Relaxed structures: Sr2Ca2SbBiO

In Sr2Ca2SbBiO, one Bi atom in 5 was replaced by P or As. All runs used one cell of 35 atoms, in which the atoms and the lattice relaxed.

Sr2Ca2SbBiO (I4mm), relaxed in r2SCAN+D4 (our DFT code):
{"group": "I4mm", "cell": {"a": 4.797, "c": 17.035}, "sites": [["Bi", "2a", 0, 0, 0.2019], ["Ca", "4b", 0, 0.5, 0.3379], ["O", "2a", 0, 0, 0.8397], ["Sb", "2a", 0, 0, 0.4699], ["Sr", "2a", 0, 0, 0.6698], ["Sr", "2a", 0, 0, 0.9998]]}

Sr2Ca2SbBiO (I4mm), relaxed in optB88-vdW (CP2K):
{"group": "I4mm", "cell": {"a": 4.835, "c": 17.151}, "sites": [["Bi", "2a", 0, 0, 0.2015], ["Ca", "4b", 0, 0.5, 0.3381], ["O", "2a", 0, 0, 0.8391], ["Sb", "2a", 0, 0, 0.4701], ["Sr", "2a", 0, 0, 0.67], ["Sr", "2a", 0, 0, 0.9998]]}

P substituting for Bi in Sr2Ca2SbBiO (I4mm), 1 in 5, relaxed in HSE06 (our DFT code):
{"group": "I4", "cell": {"a": 10.685, "c": 16.984}, "sites": [["Bi", "8c", 0.0992, 0.3015, 0.0993], ["Ca", "4b", 0, 0.5, 0.4635], ["Ca", "8c", 0.0984, 0.8038, 0.4646], ["Ca", "8c", 0.1004, 0.8013, 0.9625], ["O", "2a", 0, 0, 0.9667], ["O", "8c", 0.0992, 0.2984, 0.4635], ["P", "2a", 0, 0, 0.5878], ["Sb", "2a", 0, 0, 0.3297], ["Sb", "8c", 0.0996, 0.2983, 0.8294], ["Sr", "2a", 0, 0, 0.1289], ["Sr", "2a", 0, 0, 0.7882], ["Sr", "8c", 0.0972, 0.2899, 0.6281], ["Sr", "8c", 0.0985, 0.2999, 0.2997]]}

P substituting for Bi in Sr2Ca2SbBiO (I4mm), 1 in 5, relaxed in PBEsol (our DFT code):
{"group": "I4", "cell": {"a": 10.583, "c": 16.789}, "sites": [["Bi", "8c", 0.0988, 0.3015, 0.0994], ["Ca", "4b", 0, 0.5, 0.4634], ["Ca", "8c", 0.0983, 0.8038, 0.4646], ["Ca", "8c", 0.1005, 0.8012, 0.9623], ["O", "2a", 0, 0, 0.9657], ["O", "8c", 0.0993, 0.2986, 0.4634], ["P", "2a", 0, 0, 0.5876], ["Sb", "2a", 0, 0, 0.3296], ["Sb", "8c", 0.0998, 0.2986, 0.8294], ["Sr", "2a", 0, 0, 0.1289], ["Sr", "2a", 0, 0, 0.7892], ["Sr", "8c", 0.0972, 0.2893, 0.628], ["Sr", "8c", 0.0986, 0.2999, 0.3]]}

P substituting for Bi in Sr2Ca2SbBiO (I4mm), 1 in 5, relaxed in r2SCAN (our DFT code):
{"group": "I4", "cell": {"a": 10.69, "c": 16.965}, "sites": [["Bi", "8c", 0.0992, 0.3014, 0.099], ["Ca", "4b", 0, 0.5, 0.4635], ["Ca", "8c", 0.0983, 0.8038, 0.4647], ["Ca", "8c", 0.1005, 0.8012, 0.9624], ["O", "2a", 0, 0, 0.966], ["O", "8c", 0.0992, 0.2985, 0.4636], ["P", "2a", 0, 0, 0.5877], ["Sb", "2a", 0, 0, 0.3299], ["Sb", "8c", 0.0997, 0.2985, 0.8297], ["Sr", "2a", 0, 0, 0.1288], ["Sr", "2a", 0, 0, 0.7892], ["Sr", "8c", 0.0972, 0.29, 0.6279], ["Sr", "8c", 0.0986, 0.2999, 0.2997]]}

P substituting for Bi in Sr2Ca2SbBiO (I4mm), 1 in 5, relaxed in r2SCAN+D4 (our DFT code):
{"group": "I4", "cell": {"a": 10.662, "c": 16.912}, "sites": [["Bi", "8c", 0.0992, 0.3014, 0.099], ["Ca", "4b", 0, 0.5, 0.4635], ["Ca", "8c", 0.0984, 0.8038, 0.4647], ["Ca", "8c", 0.1005, 0.8012, 0.9624], ["O", "2a", 0, 0, 0.9659], ["O", "8c", 0.0992, 0.2985, 0.4636], ["P", "2a", 0, 0, 0.5879], ["Sb", "2a", 0, 0, 0.3299], ["Sb", "8c", 0.0998, 0.2985, 0.8295], ["Sr", "2a", 0, 0, 0.1291], ["Sr", "2a", 0, 0, 0.7888], ["Sr", "8c", 0.0973, 0.29, 0.6281], ["Sr", "8c", 0.0986, 0.2999, 0.2996]]}

P substituting for Bi in Sr2Ca2SbBiO (I4mm), 1 in 5, relaxed in optB88-vdW (CP2K):
{"group": "I4", "cell": {"a": 10.738, "c": 17.028}, "sites": [["Bi", "8c", 0.0988, 0.3013, 0.0995], ["Ca", "4b", 0, 0.5, 0.4634], ["Ca", "8c", 0.0983, 0.804, 0.4646], ["Ca", "8c", 0.1006, 0.8012, 0.9619], ["O", "2a", 0, 0, 0.9629], ["O", "8c", 0.0993, 0.2986, 0.4629], ["P", "2a", 0, 0, 0.5877], ["Sb", "2a", 0, 0, 0.3299], ["Sb", "8c", 0.0999, 0.2988, 0.8294], ["Sr", "2a", 0, 0, 0.1302], ["Sr", "2a", 0, 0, 0.7906], ["Sr", "8c", 0.0968, 0.2886, 0.6287], ["Sr", "8c", 0.0985, 0.3, 0.3001]]}

As substituting for Bi in Sr2Ca2SbBiO (I4mm), 1 in 5, relaxed in HSE06 (our DFT code):
{"group": "I4", "cell": {"a": 10.701, "c": 17.008}, "sites": [["As", "2a", 0, 0, 0.9907], ["Bi", "8c", 0.0993, 0.3011, 0.499], ["Ca", "4b", 0, 0.5, 0.3633], ["Ca", "8c", 0.0989, 0.8027, 0.864], ["Ca", "8c", 0.1003, 0.801, 0.3623], ["O", "2a", 0, 0, 0.3645], ["O", "8c", 0.0993, 0.2988, 0.8627], ["Sb", "2a", 0, 0, 0.7298], ["Sb", "8c", 0.0998, 0.2989, 0.2296], ["Sr", "2a", 0, 0, 0.1916], ["Sr", "2a", 0, 0, 0.5293], ["Sr", "8c", 0.0977, 0.292, 0.0286], ["Sr", "8c", 0.0989, 0.2999, 0.6998]]}

As substituting for Bi in Sr2Ca2SbBiO (I4mm), 1 in 5, relaxed in PBEsol (our DFT code):
{"group": "I4", "cell": {"a": 10.597, "c": 16.815}, "sites": [["As", "2a", 0, 0, 0.9905], ["Bi", "8c", 0.099, 0.3011, 0.4992], ["Ca", "4b", 0, 0.5, 0.3632], ["Ca", "8c", 0.0988, 0.8027, 0.8639], ["Ca", "8c", 0.1004, 0.8009, 0.3622], ["O", "2a", 0, 0, 0.3637], ["O", "8c", 0.0994, 0.2989, 0.8626], ["Sb", "2a", 0, 0, 0.7298], ["Sb", "8c", 0.0999, 0.299, 0.2296], ["Sr", "2a", 0, 0, 0.1922], ["Sr", "2a", 0, 0, 0.5294], ["Sr", "8c", 0.0977, 0.2915, 0.0285], ["Sr", "8c", 0.0989, 0.3, 0.7001]]}

As substituting for Bi in Sr2Ca2SbBiO (I4mm), 1 in 5, relaxed in r2SCAN (our DFT code):
{"group": "I4", "cell": {"a": 10.705, "c": 16.988}, "sites": [["As", "2a", 0, 0, 0.9904], ["Bi", "8c", 0.0993, 0.301, 0.4988], ["Ca", "4b", 0, 0.5, 0.3633], ["Ca", "8c", 0.0988, 0.8028, 0.8641], ["Ca", "8c", 0.1003, 0.801, 0.3623], ["O", "2a", 0, 0, 0.364], ["O", "8c", 0.0994, 0.2988, 0.8629], ["Sb", "2a", 0, 0, 0.7301], ["Sb", "8c", 0.0999, 0.299, 0.2298], ["Sr", "2a", 0, 0, 0.1919], ["Sr", "2a", 0, 0, 0.5294], ["Sr", "8c", 0.0978, 0.292, 0.0284], ["Sr", "8c", 0.0989, 0.2999, 0.6998]]}

As substituting for Bi in Sr2Ca2SbBiO (I4mm), 1 in 5, relaxed in r2SCAN+D4 (our DFT code):
{"group": "I4", "cell": {"a": 10.677, "c": 16.931}, "sites": [["As", "2a", 0, 0, 0.9906], ["Bi", "8c", 0.0993, 0.3011, 0.4988], ["Ca", "4b", 0, 0.5, 0.3633], ["Ca", "8c", 0.0988, 0.8028, 0.8641], ["Ca", "8c", 0.1003, 0.801, 0.3623], ["O", "2a", 0, 0, 0.3644], ["O", "8c", 0.0994, 0.2988, 0.863], ["Sb", "2a", 0, 0, 0.7299], ["Sb", "8c", 0.0998, 0.2989, 0.2297], ["Sr", "2a", 0, 0, 0.1915], ["Sr", "2a", 0, 0, 0.5292], ["Sr", "8c", 0.0978, 0.292, 0.0285], ["Sr", "8c", 0.0989, 0.2999, 0.6997]]}

As substituting for Bi in Sr2Ca2SbBiO (I4mm), 1 in 5, relaxed in optB88-vdW (CP2K):
{"group": "I4", "cell": {"a": 10.755, "c": 17.052}, "sites": [["As", "2a", 0, 0, 0.5907], ["Bi", "8c", 0.099, 0.301, 0.0993], ["Ca", "4b", 0, 0.5, 0.4631], ["Ca", "8c", 0.0989, 0.8028, 0.4639], ["Ca", "8c", 0.1003, 0.801, 0.9618], ["O", "2a", 0, 0, 0.9624], ["O", "8c", 0.0995, 0.299, 0.4624], ["Sb", "2a", 0, 0, 0.3301], ["Sb", "8c", 0.1, 0.2991, 0.8295], ["Sr", "2a", 0, 0, 0.1302], ["Sr", "2a", 0, 0, 0.7923], ["Sr", "8c", 0.0975, 0.2912, 0.629], ["Sr", "8c", 0.0988, 0.3, 0.3002]]}
